Relaxed structures: Hf5SiN8

In Hf5SiN8, every Hf atom was replaced by C or Zr. Each began in the structure of Hf5SiN8, and the atoms and the lattice relaxed within its symmetry.

C5SiN8 (I-4), relaxed in PBE (VASP):
{"group": "I-4", "cell": {"a": 6.22, "c": 5.456}, "sites": [["C", "2d", 0, 0.5, 0.75], ["C", "8g", 0.0962, 0.6864, 0.1162], ["N", "8g", 0.0008, 0.3099, 0.907], ["N", "8g", 0.0306, 0.2393, 0.3249], ["Si", "2b", 0, 0, 0.5]]}
